Crystal record: Ba4Pd4TeSe3 (Imm2)

This crystal was modelled from BaPdTe (P63/mmc) by replacing 75% of the Te by Se in an ordered pattern.

How was it computed?
Structure relaxed by r2SCAN in a DFT program. Relaxed separately: the hybrid HSE06, PBEsol and the machine-learned potential SevenNet-0.

Computing times, on virtual CPUs of a shared AMD EPYC server
Method | k-points | One run
r2SCAN | 6×6×6 | 3.6 min on 2 CPUs
PBEsol | 6×6×6 | 2.9 min on 1 CPU
HSE06 | 6×6×6 | 98 s on 16 CPUs
SevenNet-0 | n/a | under 1 s on 1 CPU
One run is the wall time to compute the 12-atom cell from scratch, at fixed geometry with those k-points, plus any analysis of its bands, orbitals and charges, which differs between methods.

Spin-orbit coupling is left out of the properties listed below, though the crystal holds Te.

Where are the atoms?
{"space_group": "Imm2 (No. 44)", "abc_angstrom": [4.579, 17.593, 7.938], "angles": [90, 90, 90], "sites": [["Pd", "4d", 0, 0.2487, 0.6663], ["Pd", "2a", 0, 0, 0.3259], ["Pd", "2b", 0, 0.5, 0.3425], ["Se", "2b", 0.5, 0, 0.1679], ["Te", "2a", 0, 0, 0.6657], ["Se", "4d", 0, 0.2524, 0.3332], ["Ba", "4d", 0, 0.1264, 0.0073], ["Ba", "4d", 0, 0.3709, 0.9921]]}

What is known of its stability?
At 0 K, r2SCAN finds no imaginary vibration at the zone centre. Its r2SCAN energy of mixing from BaPdTe and BaPdSe in the P63/mmc structure is +8 meV/atom.

What does the calculation predict?
Band gap (eV): r2SCAN gives 0.00, HSE06 gives 0.43, PBEsol gives 0.00
Formation energy (eV/atom): r2SCAN gives −1.407, HSE06 gives −1.491, PBEsol gives −1.254, SevenNet-0 gives −1.209
Volume per atom (Å³): r2SCAN gives 26.65, HSE06 gives 26.54, PBEsol gives 25.51, SevenNet-0 gives 27.69
Bulk modulus (GPa): SevenNet-0 gives 56
Harmonic-mean electron mass (m_e): HSE06 gives 0.100
Harmonic-mean hole mass (m_e): HSE06 gives 0.15

It has no band gap in r2SCAN.